Relaxed structures: La4IrRh3Au2

A uniaxial stress strained La4IrRh3Au2 along [100]. Positive strain is tensile. Indices refer to the conventional cell of the ordered crystal (Cm). The atoms and the rest of the lattice relaxed, so that the only stress is the imposed one.

La4IrRh3Au2 (Cm), relaxed in HSE06:
{"group": "Cm", "cell": {"a": 8.021, "b": 7.81, "c": 7.699, "beta": 104.86}, "sites": [["Au", "2a", 0.0055, 0.5, 0.007], ["Au", "2a", 0.4952, 0.5, 0.9908], ["Ir", "2a", 0.4097, 0.5, 0.62], ["La", "4b", 0.1806, 0.2494, 0.727], ["La", "4b", 0.3211, 0.2474, 0.2772], ["Rh", "2a", 0.0913, 0.5, 0.3772], ["Rh", "2a", 0.0921, 0, 0.3557], ["Rh", "2a", 0.4028, 0, 0.6408]]}

La4IrRh3Au2 (Cm), +0.75% uniaxial strain along [100], relaxed in r2SCAN:
{"group": "Cm", "cell": {"a": 8.067, "b": 7.859, "c": 7.619, "beta": 105.44}, "sites": [["Au", "2a", 0.0019, 0.5, 0.0036], ["Au", "2a", 0.4984, 0.5, 0.9951], ["Ir", "2a", 0.4074, 0.5, 0.6188], ["La", "4b", 0.1833, 0.2491, 0.7321], ["La", "4b", 0.3179, 0.2475, 0.2717], ["Rh", "2a", 0.0916, 0, 0.3657], ["Rh", "2a", 0.0934, 0.5, 0.3778], ["Rh", "2a", 0.4048, 0, 0.6315]]}

La4IrRh3Au2 (Cm), +0.75% uniaxial strain along [100], relaxed in PBEsol:
{"group": "Cm", "cell": {"a": 7.973, "b": 7.75, "c": 7.505, "beta": 105.45}, "sites": [["Au", "2a", 0.0002, 0.5, 0.0011], ["Au", "2a", 0.4996, 0.5, 0.9974], ["Ir", "2a", 0.4061, 0.5, 0.6183], ["La", "4b", 0.1847, 0.2498, 0.7377], ["La", "4b", 0.3165, 0.2483, 0.2665], ["Rh", "2a", 0.0928, 0, 0.3725], ["Rh", "2a", 0.0943, 0.5, 0.3779], ["Rh", "2a", 0.4046, 0, 0.6244]]}

La4IrRh3Au2 (Cm), +0.75% uniaxial strain along [100], relaxed in HSE06:
{"group": "Cm", "cell": {"a": 8.081, "b": 7.793, "c": 7.678, "beta": 105.03}, "sites": [["Au", "2a", 0.006, 0.5, 0.0085], ["Au", "2a", 0.495, 0.5, 0.9894], ["Ir", "2a", 0.4093, 0.5, 0.6167], ["La", "4b", 0.1804, 0.2489, 0.7269], ["La", "4b", 0.3213, 0.2469, 0.2771], ["Rh", "2a", 0.0914, 0.5, 0.3806], ["Rh", "2a", 0.0926, 0, 0.3554], ["Rh", "2a", 0.4024, 0, 0.6415]]}

La4IrRh3Au2 (Cm), +1.5% uniaxial strain along [100], relaxed in r2SCAN:
{"group": "Cm", "cell": {"a": 8.127, "b": 7.834, "c": 7.61, "beta": 105.59}, "sites": [["Au", "2a", 0.0019, 0.5, 0.0038], ["Au", "2a", 0.4985, 0.5, 0.9949], ["Ir", "2a", 0.4073, 0.5, 0.6185], ["La", "4b", 0.1832, 0.2491, 0.7312], ["La", "4b", 0.3181, 0.2474, 0.2723], ["Rh", "2a", 0.0915, 0, 0.3659], ["Rh", "2a", 0.0935, 0.5, 0.3783], ["Rh", "2a", 0.4048, 0, 0.6314]]}

La4IrRh3Au2 (Cm), +1.5% uniaxial strain along [100], relaxed in PBEsol:
{"group": "Cm", "cell": {"a": 8.032, "b": 7.725, "c": 7.494, "beta": 105.59}, "sites": [["Au", "2a", 0.0002, 0.5, 0.0011], ["Au", "2a", 0.4997, 0.5, 0.9974], ["Ir", "2a", 0.406, 0.5, 0.6181], ["La", "4b", 0.1845, 0.2498, 0.7369], ["La", "4b", 0.3167, 0.2482, 0.2671], ["Rh", "2a", 0.0928, 0, 0.373], ["Rh", "2a", 0.0945, 0.5, 0.3784], ["Rh", "2a", 0.4046, 0, 0.6241]]}

La4IrRh3Au2 (Cm), +1.5% uniaxial strain along [100], relaxed in HSE06:
{"group": "Cm", "cell": {"a": 8.142, "b": 7.774, "c": 7.66, "beta": 105.2}, "sites": [["Au", "2a", 0.006, 0.5, 0.0091], ["Au", "2a", 0.4951, 0.5, 0.9889], ["Ir", "2a", 0.4088, 0.5, 0.6151], ["La", "4b", 0.1803, 0.2486, 0.7265], ["La", "4b", 0.3214, 0.2466, 0.2773], ["Rh", "2a", 0.0916, 0.5, 0.3822], ["Rh", "2a", 0.0928, 0, 0.3557], ["Rh", "2a", 0.4022, 0, 0.6413]]}

La4IrRh3Au2 (Cm), +2.25% uniaxial strain along [100], relaxed in r2SCAN:
{"group": "Cm", "cell": {"a": 8.187, "b": 7.81, "c": 7.601, "beta": 105.74}, "sites": [["Au", "2a", 0.0018, 0.5, 0.0039], ["Au", "2a", 0.4986, 0.5, 0.9949], ["Ir", "2a", 0.4073, 0.5, 0.6183], ["La", "4b", 0.183, 0.249, 0.7303], ["La", "4b", 0.3182, 0.2473, 0.2731], ["Rh", "2a", 0.0915, 0, 0.3661], ["Rh", "2a", 0.0937, 0.5, 0.3787], ["Rh", "2a", 0.4048, 0, 0.6313]]}

La4IrRh3Au2 (Cm), +2.25% uniaxial strain along [100], relaxed in PBEsol:
{"group": "Cm", "cell": {"a": 8.092, "b": 7.7, "c": 7.486, "beta": 105.74}, "sites": [["Au", "2a", 0.0001, 0.5, 0.0011], ["Au", "2a", 0.4998, 0.5, 0.9976], ["Ir", "2a", 0.4059, 0.5, 0.6181], ["La", "4b", 0.1842, 0.2498, 0.7359], ["La", "4b", 0.3168, 0.2482, 0.2678], ["Rh", "2a", 0.0927, 0, 0.3735], ["Rh", "2a", 0.0948, 0.5, 0.3787], ["Rh", "2a", 0.4046, 0, 0.6237]]}

La4IrRh3Au2 (Cm), +2.25% uniaxial strain along [100], relaxed in HSE06:
{"group": "Cm", "cell": {"a": 8.202, "b": 7.753, "c": 7.646, "beta": 105.38}, "sites": [["Au", "2a", 0.0055, 0.5, 0.0092], ["Au", "2a", 0.4957, 0.5, 0.9889], ["Ir", "2a", 0.4084, 0.5, 0.6144], ["La", "4b", 0.1804, 0.2484, 0.726], ["La", "4b", 0.3213, 0.2465, 0.2776], ["Rh", "2a", 0.0919, 0.5, 0.3832], ["Rh", "2a", 0.0928, 0, 0.3565], ["Rh", "2a", 0.4024, 0, 0.6408]]}

La4IrRh3Au2 (Cm), +2.25% uniaxial strain along [100], other dimensions held, relaxed in r2SCAN:
{"group": "Cm", "cell": {"a": 8.187, "b": 7.885, "c": 7.638, "beta": 105.63}, "sites": [["Au", "2a", 0.002, 0.5, 0.0044], ["Au", "2a", 0.4984, 0.5, 0.9943], ["Ir", "2a", 0.4078, 0.5, 0.619], ["La", "4b", 0.1824, 0.2489, 0.7287], ["La", "4b", 0.3188, 0.2473, 0.2747], ["Rh", "2a", 0.091, 0, 0.3642], ["Rh", "2a", 0.0936, 0.5, 0.3784], ["Rh", "2a", 0.4048, 0, 0.633]]}

La4IrRh3Au2 (Cm), +2.25% uniaxial strain along [100], other dimensions held, relaxed in PBEsol:
{"group": "Cm", "cell": {"a": 8.092, "b": 7.776, "c": 7.529, "beta": 105.64}, "sites": [["Au", "2a", 0.0001, 0.5, 0.0013], ["Au", "2a", 0.4998, 0.5, 0.9973], ["Ir", "2a", 0.4062, 0.5, 0.6189], ["La", "4b", 0.1837, 0.2497, 0.7339], ["La", "4b", 0.3173, 0.2481, 0.2698], ["Rh", "2a", 0.0921, 0, 0.3723], ["Rh", "2a", 0.095, 0.5, 0.3781], ["Rh", "2a", 0.4047, 0, 0.6247]]}

La4IrRh3Au2 (Cm), +2.25% uniaxial strain along [100], other dimensions held, relaxed in HSE06:
{"group": "Cm", "cell": {"a": 8.202, "b": 7.815, "c": 7.709, "beta": 105.25}, "sites": [["Au", "2a", 0.006, 0.5, 0.0098], ["Au", "2a", 0.4951, 0.5, 0.9881], ["Ir", "2a", 0.409, 0.5, 0.6147], ["La", "4b", 0.1799, 0.2484, 0.7246], ["La", "4b", 0.3219, 0.2466, 0.2791], ["Rh", "2a", 0.0914, 0.5, 0.3829], ["Rh", "2a", 0.0927, 0, 0.3545], ["Rh", "2a", 0.4023, 0, 0.6426]]}
